Relaxed structures from a DFT study of interstitial Ta in GeO2 (P42/mnm)

They can include metastable forms and reference structures, such as a clean host or a free molecule. Learned potentials proposed many of the starting structures, and made any amorphous part.

A periodic cell (Ge32O64Ta, charge +5), relaxed in DD-RSH-CAM:
97
Lattice="0 8.8233 -5.7402 8.8233 0 -5.7402 -8.8233 0 -5.7402" pbc="T T T"
O 0.998 8.107 -15.923
O -1.313 7.438 -14.382
O 1.293 5.787 -14.327
Ge -2.196 6.475 -13.005
O -3.478 7.944 -12.966
O 0.795 3.659 -12.921
O -0.869 5.282 -12.918
Ge 2.211 6.646 -12.906
O 0.856 8.028 -12.926
O 5.258 7.986 -12.919
O 1.248 1.491 -11.48
O -1.356 3.061 -11.481
O 3.008 3.082 -11.481
Ge -0.05 4.466 -11.481
Ge 4.397 4.474 -11.481
O -3.049 5.768 -11.481
O 1.315 5.818 -11.481
O 5.732 5.792 -11.481
O -5.692 7.189 -11.48
O 3.049 7.492 -11.481
O -1.451 7.559 -11.481
Ge -2.879 8.629 -11.481
Ge 8.567 8.787 -11.481
Ge -2.249 2.224 -10.053
O 5.245 3.583 -10.062
Ge 2.211 6.646 -10.056
Ge 6.581 6.614 -10.051
O -0.897 0.839 -10.028
Ge 2.107 2.479 -9.96
O -3.55 3.568 -10.033
O 0.795 3.66 -10.04
O -5.253 5.207 -10.036
O -0.869 5.282 -10.044
O 3.525 5.263 -10.043
Ge -6.62 6.397 -9.991
Ge -2.196 6.475 -9.957
O -3.477 7.944 -9.995
O 0.857 8.028 -10.036
O 5.258 7.986 -10.043
O -5.764 7.442 -8.654
Ge -0.014 0.043 -8.599
Ge 4.409 0.013 -8.576
O -3.084 1.385 -8.575
O 1.303 1.446 -8.616
O -5.764 3.106 -8.633
O -1.351 3.081 -8.636
O 3.059 3.106 -8.589
O 7.472 3.081 -8.585
Ge -4.406 4.409 -8.592
Ge -0.046 4.442 -8.571
Ge 4.417 4.41 -8.629
Ge 8.777 4.442 -8.65
O -3.082 5.747 -8.577
O 5.741 5.747 -8.645
O 1.293 5.788 -8.635
O -1.312 7.439 -8.579
O 3.059 7.442 -8.567
Ge -6.716 2.479 -7.261
O -5.373 0.87 -7.226
O 3.537 0.861 -7.185
Ge 2.215 2.238 -7.169
Ge 6.574 2.224 -7.168
Ge -2.187 2.341 -7.213
O -3.578 3.583 -7.159
O 0.851 3.594 -7.181
O 5.273 3.568 -7.188
O 3.571 5.207 -7.185
O -5.299 5.263 -7.179
O -0.887 5.268 -7.165
Ge 2.204 6.396 -7.229
Ge -2.243 6.614 -7.17
O -0.911 0.851 -7.137
O 0.998 8.108 -7.037
Ge 4.395 0.015 -5.741
Ta -6.199 0.127 -5.742
Ge 0.139 0.108 -5.741
O 1.366 1.418 -5.741
O 5.753 1.357 -5.741
O -3.056 1.484 -5.74
O -1.346 3.097 -5.741
O 3.072 3.062 -5.741
Ge -0.022 4.41 -5.741
Ge 4.436 4.365 -5.74
O 1.315 5.734 -5.741
O -1.39 7.433 -5.741
O -5.372 0.869 -4.256
O -0.912 0.851 -4.345
O 3.537 0.861 -4.297
Ge 2.215 2.238 -4.312
Ge -2.187 2.341 -4.268
O 0.851 3.594 -4.3
O -0.887 5.268 -4.317
Ge -0.015 0.043 -2.883
Ge 4.409 0.013 -2.905
O -3.083 1.385 -2.906
O 1.303 1.446 -2.865
O -0.897 0.839 -1.454

A periodic cell (Ge32O64Ta, charge +4, net moment 1 μB), relaxed in DD-RSH-CAM:
97
Lattice="0 8.8233 -5.7402 8.8233 0 -5.7402 -8.8233 0 -5.7402" pbc="T T T"
O 0.983 7.924 -15.664
O -1.331 7.457 -14.357
O 1.361 5.724 -14.311
Ge 0.021 8.821 -14.277
O 0.851 3.633 -12.929
O -0.862 5.268 -12.913
Ge -2.168 6.618 -12.899
Ge 2.219 6.6 -12.898
O -3.546 8 -12.917
O 0.883 7.978 -12.898
O 5.29 7.954 -12.91
O 1.286 1.717 -11.476
O -1.331 3.038 -11.475
O 3.121 3.122 -11.475
Ge -4.372 4.385 -11.475
Ge -0.015 4.46 -11.475
O -3.06 5.779 -11.475
O 1.356 5.773 -11.475
O -5.737 7.363 -11.475
O 3.067 7.436 -11.475
O -1.349 7.484 -11.475
Ta -7.165 8.738 -11.474
Ge 4.366 8.728 -11.475
O -3.546 3.547 -10.054
Ge -2.168 6.618 -10.051
Ge 2.219 6.6 -10.052
O 0.883 7.978 -10.052
Ge -2.231 2.321 -9.961
Ge 2.234 2.447 -9.984
O 0.85 3.632 -10.021
O 5.297 3.572 -10.045
O -5.211 5.197 -10.037
O -0.862 5.268 -10.037
O 3.574 5.252 -10.033
Ge -6.543 6.386 -9.957
Ge 6.586 6.536 -10.003
O -3.546 8 -10.033
O 5.29 7.954 -10.039
O -0.916 0.921 -9.864
Ge 0.021 8.821 -8.673
O -3.116 1.396 -8.563
O 1.376 1.396 -8.627
O 5.707 1.396 -8.647
O -5.696 3.064 -8.64
O -1.352 3.1 -8.574
O 3.127 3.064 -8.571
Ge -4.36 4.407 -8.576
Ge -0.015 4.43 -8.588
Ge 4.463 4.407 -8.635
Ge 8.809 4.43 -8.622
O 1.361 5.724 -8.639
O -3.054 5.757 -8.637
O 5.769 5.757 -8.573
O -5.715 7.397 -8.601
O 3.108 7.397 -8.609
O -1.331 7.457 -8.593
Ge -4.414 8.79 -8.592
Ge 4.409 8.79 -8.617
Ge 2.281 6.386 -7.253
O 0.982 7.925 -7.286
O 3.592 0.832 -7.162
O -0.844 0.856 -7.155
Ge -2.181 2.226 -7.165
Ge 2.21 2.195 -7.155
Ge 6.593 2.321 -7.249
Ge -6.589 2.446 -7.226
O 5.278 3.547 -7.156
O -3.526 3.572 -7.165
O 0.874 3.574 -7.173
O 3.612 5.197 -7.174
O -5.249 5.252 -7.177
O -0.84 5.273 -7.158
Ge -2.237 6.536 -7.207
O -5.444 0.75 -7.044
Ge 0.017 0.006 -5.735
Ge -4.219 0.052 -5.735
Ge 7.735 0.252 -5.735
O 6.022 1.19 -5.735
O -3.047 1.403 -5.735
O 1.369 1.35 -5.735
O 3.09 3.039 -5.735
O -1.334 3.054 -5.735
Ge -4.376 4.438 -5.735
Ge 0.005 4.38 -5.735
O -3.064 5.741 -5.735
O 1.381 5.75 -5.735
O -1.426 7.385 -5.735
O -5.445 0.75 -4.427
O 3.592 0.833 -4.309
O -0.844 0.856 -4.315
Ge -2.18 2.226 -4.305
Ge 2.21 2.195 -4.316
O 0.874 3.574 -4.297
O -0.84 5.273 -4.312
O -1.352 3.1 -2.896
O 1.376 1.396 -2.843
O -0.916 0.92 -1.606

A periodic cell (Ge32O64Ta, charge +3), relaxed in DD-RSH-CAM:
97
Lattice="0 8.8233 -5.7402 8.8233 0 -5.7402 -8.8233 0 -5.7402" pbc="T T T"
O 1.065 7.917 -15.623
O -1.317 7.444 -14.352
O 1.357 5.717 -14.299
Ge 4.399 8.791 -14.334
O 0.852 3.643 -12.926
O -0.874 5.26 -12.908
Ge -2.17 6.613 -12.901
Ge 2.229 6.611 -12.892
O -3.532 7.997 -12.917
O 0.885 7.99 -12.9
O 5.282 7.975 -12.917
O 1.335 1.756 -11.475
O -1.331 3.011 -11.475
Ge -4.374 4.374 -11.475
Ge -0.03 4.444 -11.475
O -3.064 5.782 -11.475
O 1.353 5.782 -11.475
O 5.75 5.755 -11.475
O -5.716 7.319 -11.475
O 7.354 7.405 -11.475
O -1.344 7.477 -11.475
O 3.084 7.453 -11.475
Ta -7.095 8.761 -11.475
Ge 4.403 8.8 -11.475
Ge 2.23 6.611 -10.058
Ge -2.269 2.255 -10.002
Ge 2.239 2.465 -9.994
O -3.536 3.566 -10.044
O 0.851 3.643 -10.024
O 5.309 3.585 -10.042
O -5.223 5.187 -10.036
O 3.575 5.248 -10.032
O -0.874 5.26 -10.042
Ge -2.17 6.613 -10.05
Ge 6.577 6.574 -10.01
O -3.532 7.997 -10.033
O 0.885 7.99 -10.05
O 5.282 7.975 -10.032
O -1.009 0.855 -9.88
Ge -6.551 6.385 -9.948
O 5.673 1.401 -8.659
O 1.358 5.717 -8.651
O -3.151 1.401 -8.551
O 1.355 1.412 -8.646
O -5.698 3.065 -8.635
O -1.359 3.071 -8.602
O 3.125 3.065 -8.575
O 7.464 3.071 -8.608
Ge -4.353 4.414 -8.58
Ge -0.033 4.421 -8.591
Ge 4.471 4.414 -8.63
Ge 8.79 4.421 -8.619
O -3.058 5.773 -8.63
O 5.765 5.773 -8.58
O -5.685 7.376 -8.592
O -1.317 7.445 -8.598
O 3.138 7.377 -8.618
Ge 4.399 8.791 -8.616
Ge 0.013 0.003 -8.547
Ge 2.272 6.386 -7.262
O 1.064 7.917 -7.326
O 3.545 0.827 -7.18
O -0.853 0.853 -7.157
Ge -2.182 2.232 -7.177
Ge 2.2 2.192 -7.16
Ge 6.554 2.254 -7.208
Ge -6.584 2.465 -7.217
O -3.514 3.585 -7.168
O 0.864 3.572 -7.177
O 5.287 3.566 -7.166
O -5.249 5.248 -7.178
O 3.6 5.187 -7.174
O -0.856 5.27 -7.162
Ge -2.247 6.574 -7.2
O -5.42 0.747 -7.05
Ge -4.193 0.044 -5.735
Ge 0.016 0.005 -5.735
Ge 8.137 0.146 -5.735
O 5.819 1.307 -5.735
O -3.043 1.41 -5.735
O 1.349 1.361 -5.735
O 3.082 3.032 -5.735
O -5.671 3.138 -5.735
O -1.333 3.053 -5.735
Ge -0.003 4.39 -5.735
Ge -4.364 4.452 -5.735
O 1.366 5.745 -5.735
O -5.42 0.746 -4.421
O 3.545 0.827 -4.29
O -0.852 0.853 -4.313
Ge -2.181 2.232 -4.293
Ge 2.2 2.192 -4.31
O 0.864 3.572 -4.293
O -0.855 5.269 -4.308
Ge 0.013 0.003 -2.923
O 1.355 1.412 -2.824
O -1.009 0.854 -1.589

A periodic cell (Ge32O64Ta, charge +2, net moment 1 μB), relaxed in DD-RSH-CAM:
97
Lattice="0 8.8233 -5.7402 8.8233 0 -5.7402 -8.8233 0 -5.7402" pbc="T T T"
O 1.041 7.868 -15.594
O -1.328 7.442 -14.346
Ge 0.031 8.808 -14.309
Ge 4.389 8.798 -14.343
O 0.843 3.651 -12.929
O -0.878 5.266 -12.906
Ge -2.178 6.613 -12.902
Ge 2.232 6.61 -12.892
O -3.527 7.994 -12.917
O 0.883 7.981 -12.893
O 5.275 7.983 -12.921
O 1.383 1.799 -11.476
O -1.336 3.014 -11.475
Ge -0.032 4.441 -11.475
O -3.069 5.778 -11.475
O 1.36 5.775 -11.475
O 5.757 5.759 -11.475
O -5.686 7.27 -11.474
O 7.343 7.427 -11.475
O -1.349 7.476 -11.475
O 3.086 7.456 -11.475
Ta -7.077 8.745 -11.475
Ge 4.403 8.808 -11.475
Ge 2.232 6.61 -10.057
O 0.883 7.981 -10.057
Ge -2.271 2.249 -10.003
Ge 2.235 2.464 -10.007
O -3.54 3.567 -10.044
O 0.842 3.649 -10.021
O 5.319 3.587 -10.038
O -5.233 5.183 -10.029
O -0.877 5.265 -10.044
O 3.588 5.261 -10.033
Ge -6.56 6.409 -9.956
Ge -2.178 6.613 -10.049
Ge 6.579 6.59 -10.012
O -3.527 7.994 -10.033
O 5.275 7.983 -10.029
O -1.032 0.85 -9.883
O 5.668 1.403 -8.66
O 1.376 5.699 -8.656
O 1.357 1.408 -8.649
O -5.705 3.07 -8.628
O -1.361 3.073 -8.604
O 3.117 3.07 -8.583
O 7.462 3.074 -8.607
Ge -4.356 4.415 -8.581
Ge -0.032 4.426 -8.592
Ge 4.467 4.416 -8.629
Ge 8.791 4.426 -8.618
O -7.448 5.699 -8.553
O -3.06 5.773 -8.625
O 5.764 5.773 -8.585
O -5.682 7.381 -8.585
O -1.329 7.442 -8.605
O 3.141 7.381 -8.624
Ge 0.03 8.808 -8.641
Ge 4.389 8.798 -8.607
O -3.156 1.404 -8.55
O 1.039 7.868 -7.356
Ge 2.263 6.41 -7.254
O -0.845 0.847 -7.166
O 3.541 0.833 -7.181
Ge -2.176 2.225 -7.179
Ge 2.194 2.192 -7.166
Ge 6.552 2.249 -7.207
Ge -6.588 2.465 -7.204
O -3.504 3.588 -7.171
O 0.857 3.566 -7.179
O 5.283 3.567 -7.166
O 3.59 5.184 -7.181
O -5.235 5.261 -7.177
O -0.856 5.274 -7.164
Ge -2.244 6.59 -7.198
O -5.397 0.754 -7.059
Ge -4.203 0.033 -5.735
Ge 0.013 0.003 -5.736
Ge 8.191 0.154 -5.735
O 5.789 1.326 -5.735
O -3.035 1.399 -5.735
O 1.348 1.36 -5.735
O 3.074 3.034 -5.735
O -1.331 3.052 -5.735
O -5.647 3.168 -5.735
Ge 0 4.396 -5.735
Ge 4.435 4.38 -5.735
Ge -4.352 4.455 -5.735
O 1.359 5.726 -5.735
O -5.397 0.754 -4.411
O -0.845 0.846 -4.305
O 3.541 0.833 -4.289
Ge -2.176 2.225 -4.291
Ge 2.194 2.192 -4.305
O 0.857 3.566 -4.291
O -0.855 5.274 -4.306
O 1.356 1.409 -2.821
O -1.032 0.85 -1.587

A periodic cell (Ge32O64Ta, charge +1), relaxed in DD-RSH-CAM:
97
Lattice="0 8.8233 -5.7402 8.8233 0 -5.7402 -8.8233 0 -5.7402" pbc="T T T"
O 1.112 7.972 -15.55
O -1.328 7.431 -14.353
O 1.343 5.767 -14.329
Ge -0.003 8.818 -14.25
O 0.865 3.799 -12.989
O -0.909 5.272 -12.919
Ge -2.187 6.595 -12.909
Ge 2.218 6.614 -12.892
O -3.5 7.95 -12.921
O 0.855 7.955 -12.86
O 5.301 7.969 -12.893
O -1.356 3.03 -11.491
Ge -4.389 4.41 -11.491
Ge -0.045 4.451 -11.5
O -3.061 5.759 -11.481
O 1.344 5.779 -11.465
O 5.726 5.753 -11.471
O -5.753 7.375 -11.471
O -1.329 7.442 -11.475
O 3.081 7.447 -11.467
Ge -4.106 8.784 -11.456
Ge 4.398 8.811 -11.465
O 7.373 7.415 -11.449
Ge -0.006 8.813 -11.446
O -3.543 3.579 -10.054
Ge -2.281 2.244 -10.001
Ge 2.042 2.343 -9.96
O 0.778 3.627 -10.044
O 5.26 3.559 -10.041
O -5.23 5.228 -10.049
O 3.544 5.242 -10.035
O -0.881 5.252 -10.044
Ge -6.565 6.459 -9.966
Ge -2.132 6.598 -10.028
Ge 2.213 6.612 -10.048
Ge 6.541 6.585 -10.011
O -3.41 7.909 -10.015
O 0.875 7.972 -10.039
O 5.264 7.982 -10.018
O -1.036 0.852 -9.875
O -5.694 3.097 -8.695
O 5.692 1.388 -8.642
O 3.031 3.035 -8.588
O -1.375 3.073 -8.589
O 7.462 3.071 -8.604
Ge -4.347 4.439 -8.595
Ge -0.041 4.429 -8.581
Ge 4.395 4.389 -8.628
Ge 8.769 4.467 -8.648
O 1.34 5.736 -8.63
O -3.041 5.753 -8.607
O 5.735 5.752 -8.592
O -5.65 7.361 -8.563
O -1.278 7.414 -8.571
O 3.116 7.398 -8.619
Ge -4.376 8.754 -8.588
Ge 4.367 8.811 -8.586
O -3.161 1.399 -8.547
O 1.205 1.396 -8.409
Ge -6.614 2.571 -7.299
O 1.053 7.99 -7.262
O 3.56 0.815 -7.176
Ge -2.193 2.223 -7.165
Ge 6.553 2.234 -7.2
O -3.533 3.573 -7.171
O 0.849 3.604 -7.161
O 5.245 3.554 -7.18
O 3.549 5.22 -7.175
O -5.26 5.255 -7.191
O -0.873 5.268 -7.152
Ge 2.206 6.5 -7.22
Ge -2.228 6.585 -7.181
O -0.925 0.803 -7.116
Ge 2.19 2.179 -7.139
O -5.326 0.726 -7.043
O -7.756 1.679 -6.407
O -5.753 3.153 -5.804
Ge 8.258 0.128 -5.714
O 5.77 1.344 -5.725
O -3.023 1.386 -5.723
O 1.332 1.356 -5.729
O 3.067 3.043 -5.744
O -1.346 3.059 -5.725
Ge -4.414 4.412 -5.742
Ge -0.007 4.412 -5.735
O 1.336 5.771 -5.72
Ta -6.951 0.216 -5.563
O -5.174 0.581 -4.38
Ge 2.193 2.194 -4.353
O -0.867 0.831 -4.288
O 3.555 0.838 -4.298
Ge -2.186 2.223 -4.283
O 0.85 3.607 -4.311
O -0.891 5.277 -4.316
O 1.367 1.424 -2.977
Ge 0.07 0.026 -2.871
O -1.07 0.789 -1.556

A periodic cell (Ge32O64Ta, charge +4, atomic moments summing to 0.8 μB), relaxed in r2SCAN:
97
Lattice="0 8.8233 -5.7402 8.8233 0 -5.7402 -8.8233 0 -5.7402" pbc="T T T"
O 1.055 8.078 -15.911
O -1.269 7.423 -14.398
O 1.261 5.775 -14.312
O -3.49 7.893 -13.117
Ge -2.175 6.513 -12.992
O 0.814 3.627 -12.928
O -0.875 5.266 -12.907
Ge 2.199 6.631 -12.904
O 0.833 7.982 -12.907
O 5.275 7.968 -12.906
O 1.284 1.457 -11.485
O -1.327 3.032 -11.486
O 3.044 3.065 -11.485
Ge -0.035 4.432 -11.486
Ge 4.401 4.444 -11.485
O -3.102 5.804 -11.485
O 1.31 5.781 -11.486
O 5.727 5.774 -11.486
O -5.639 7.102 -11.484
O 3.063 7.469 -11.485
O -1.588 7.64 -11.485
Ge -3.385 8.574 -11.486
Ge 4.396 8.816 -11.486
Ge 8.64 8.796 -11.486
Ge -2.241 2.202 -10.061
O -3.527 3.566 -10.05
O 5.262 3.552 -10.068
O -0.875 5.266 -10.064
Ge 2.199 6.63 -10.066
Ge 6.595 6.603 -10.059
O 0.833 7.982 -10.064
O 5.274 7.968 -10.065
O -0.885 0.828 -10.034
Ge 2.142 2.425 -9.967
O 0.814 3.627 -10.043
O -5.276 5.194 -10.029
O 3.514 5.248 -10.041
Ge -6.658 6.395 -9.995
Ge -2.175 6.513 -9.979
O -3.49 7.893 -9.854
O -5.748 3.09 -8.658
O -1.343 3.061 -8.651
O 1.261 5.774 -8.658
Ge 0.01 0.02 -8.605
O -3.104 1.367 -8.602
O 1.294 1.416 -8.614
O 5.72 1.367 -8.629
O 3.075 3.09 -8.572
O 7.48 3.061 -8.581
Ge -4.391 4.394 -8.599
Ge -0.053 4.417 -8.586
Ge 4.433 4.394 -8.632
Ge 8.77 4.418 -8.645
O -3.065 5.723 -8.582
O 5.758 5.724 -8.649
O -5.778 7.438 -8.645
O -1.268 7.423 -8.573
O 3.045 7.439 -8.585
Ge 4.385 0.005 -8.546
O -5.379 0.914 -7.287
Ge -6.681 2.425 -7.263
O 3.509 0.844 -7.164
O -0.905 0.855 -7.186
Ge 2.192 2.218 -7.163
Ge 6.582 2.202 -7.171
Ge -2.179 2.278 -7.217
O -3.562 3.552 -7.162
O 0.863 3.578 -7.189
O 5.296 3.566 -7.18
O -5.309 5.247 -7.189
O -0.904 5.245 -7.169
O 3.548 5.194 -7.201
Ge 2.166 6.395 -7.235
Ge -2.228 6.602 -7.172
O 1.057 8.079 -7.059
Ta -6.075 0.079 -5.746
Ge 0.021 0.072 -5.745
O 5.746 1.335 -5.746
O 1.315 1.389 -5.745
O -3.042 1.462 -5.745
O -1.33 3.059 -5.746
O 3.074 3.051 -5.746
Ge -0.034 4.381 -5.746
Ge 4.427 4.374 -5.745
O 1.274 5.725 -5.745
O -1.338 7.415 -5.746
O 3.509 0.844 -4.328
O -0.905 0.855 -4.304
Ge 2.193 2.218 -4.328
Ge -2.179 2.278 -4.274
O 0.863 3.579 -4.302
O -0.904 5.245 -4.323
O -5.378 0.913 -4.204
Ge 0.009 0.021 -2.886
Ge 4.384 0.006 -2.944
O 1.294 1.416 -2.877
O -0.885 0.828 -1.456
